Relaxed structures: BaSrMg2Si2

One point defect at a time was put into BaSrMg2Si2: Sr-on-Mg antisite; Ba vacancy; Mg-on-Ba antisite. The perfect cell has 24 atoms. Its lattice was held, and the atoms relaxed.

A neutral Sr-on-Mg antisite in BaSrMg2Si2 (P4mm), 24-atom cell, relaxed in r2SCAN (VASP):
{"group": "Imm2", "cell": {"a": 9.185, "b": 9.185, "c": 15.435}, "sites": [["Ba", "4d", 0, 0.2469, 0.9988], ["Ba", "4d", 0, 0.2524, 0.4967], ["Mg", "2a", 0, 0, 0.1723], ["Mg", "2a", 0, 0, 0.6696], ["Mg", "2b", 0, 0.5, 0.6731], ["Mg", "8e", 0.2437, 0.2556, 0.672], ["Si", "4c", 0.2368, 0, 0.5612], ["Si", "4c", 0.2496, 0, 0.0683], ["Si", "4d", 0, 0.2373, 0.282], ["Si", "4d", 0, 0.2494, 0.778], ["Sr", "2b", 0, 0.5, 0.1713], ["Sr", "4c", 0.2433, 0, 0.8403], ["Sr", "4c", 0.246, 0, 0.3416]]}

A neutral Sr-on-Mg antisite in BaSrMg2Si2 (P4mm), 24-atom cell, relaxed in PBEsol (VASP):
{"group": "Imm2", "cell": {"a": 9.091, "b": 9.091, "c": 15.277}, "sites": [["Ba", "4d", 0, 0.2471, 0.9983], ["Ba", "4d", 0, 0.2525, 0.4965], ["Mg", "2a", 0, 0, 0.1716], ["Mg", "2a", 0, 0, 0.6705], ["Mg", "2b", 0, 0.5, 0.6726], ["Mg", "8e", 0.2444, 0.255, 0.6718], ["Si", "4c", 0.2373, 0, 0.5594], ["Si", "4c", 0.2498, 0, 0.0657], ["Si", "4d", 0, 0.2377, 0.2834], ["Si", "4d", 0, 0.2497, 0.7797], ["Sr", "2b", 0, 0.5, 0.1711], ["Sr", "4c", 0.244, 0, 0.8419], ["Sr", "4c", 0.2468, 0, 0.3424]]}

A neutral Ba vacancy in BaSrMg2Si2 (P4mm), 24-atom cell, relaxed in r2SCAN (VASP):
{"group": "I4mm", "cell": {"a": 9.185, "c": 15.435}, "sites": [["Ba", "2a", 0, 0, 0.0021], ["Ba", "4b", 0, 0.5, 0.0002], ["Mg", "8d", 0, 0.239, 0.6674], ["Mg", "8d", 0, 0.2528, 0.1718], ["Si", "2a", 0, 0, 0.2701], ["Si", "2a", 0, 0, 0.781], ["Si", "4b", 0, 0.5, 0.2768], ["Si", "8c", 0.2475, 0.2475, 0.0701], ["Sr", "8c", 0.2435, 0.2435, 0.341]]}

A neutral Ba vacancy in BaSrMg2Si2 (P4mm), 24-atom cell, relaxed in PBEsol (VASP):
{"group": "I4mm", "cell": {"a": 9.091, "c": 15.277}, "sites": [["Ba", "2a", 0, 0, 0.002], ["Ba", "4b", 0, 0.5, 0.4998], ["Mg", "8d", 0, 0.24, 0.6675], ["Mg", "8d", 0, 0.2526, 0.1717], ["Si", "2a", 0, 0, 0.2725], ["Si", "2a", 0, 0, 0.7828], ["Si", "4b", 0, 0.5, 0.2784], ["Si", "8c", 0.2474, 0.2474, 0.0674], ["Sr", "8c", 0.2435, 0.2435, 0.342]]}

A neutral Mg-on-Ba antisite in BaSrMg2Si2 (P4mm), 24-atom cell, relaxed in r2SCAN (VASP):
{"group": "I4mm", "cell": {"a": 9.185, "c": 15.435}, "sites": [["Ba", "2a", 0, 0, 0.9985], ["Ba", "4b", 0, 0.5, 0.4971], ["Mg", "2a", 0, 0, 0.5271], ["Mg", "8d", 0, 0.2457, 0.6727], ["Mg", "8d", 0, 0.2574, 0.1689], ["Si", "2a", 0, 0, 0.2673], ["Si", "2a", 0, 0, 0.7797], ["Si", "4b", 0, 0.5, 0.2765], ["Si", "8c", 0.2437, 0.2437, 0.5651], ["Sr", "8c", 0.2413, 0.2413, 0.3403]]}

A neutral Mg-on-Ba antisite in BaSrMg2Si2 (P4mm), 24-atom cell, relaxed in PBEsol (VASP):
{"group": "I4mm", "cell": {"a": 9.091, "c": 15.277}, "sites": [["Ba", "2a", 0, 0, 0.9983], ["Ba", "4b", 0, 0.5, 0.4973], ["Mg", "2a", 0, 0, 0.5149], ["Mg", "8d", 0, 0.245, 0.6719], ["Mg", "8d", 0, 0.2563, 0.17], ["Si", "2a", 0, 0, 0.2743], ["Si", "2a", 0, 0, 0.782], ["Si", "4b", 0, 0.5, 0.2786], ["Si", "8c", 0.2449, 0.2449, 0.5633], ["Sr", "8c", 0.2433, 0.2433, 0.3414]]}
